Relaxed structures: Ti2MnOs

In Ti2MnOs, one Mn atom in 8 was replaced by V, Co or Zn. All runs used one cell of 32 atoms, in which the atoms and the lattice relaxed.

Co substituting for Mn in Ti2MnOs (Fm-3m), 1 in 8, spin-polarized, relaxed in PBE:
{"group": "Fm-3m", "cell": {"a": 12.178}, "sites": [["Co", "4b", 0, 0, 0.5], ["Mn", "4a", 0, 0, 0], ["Mn", "24d", 0, 0.25, 0.25], ["Os", "8c", 0.25, 0.25, 0.25], ["Os", "24e", 0, 0, 0.2507], ["Ti", "32f", 0.1249, 0.1249, 0.1249], ["Ti", "32f", 0.1257, 0.1257, 0.3743]]}

Zn substituting for Mn in Ti2MnOs (Fm-3m), 1 in 8, spin-polarized, relaxed in PBE:
{"group": "Fm-3m", "cell": {"a": 12.211}, "sites": [["Mn", "4a", 0, 0, 0], ["Mn", "24d", 0, 0.25, 0.25], ["Os", "8c", 0.25, 0.25, 0.25], ["Os", "24e", 0, 0, 0.2508], ["Ti", "32f", 0.1246, 0.1246, 0.1246], ["Ti", "32f", 0.1275, 0.1275, 0.3725], ["Zn", "4b", 0, 0, 0.5]]}
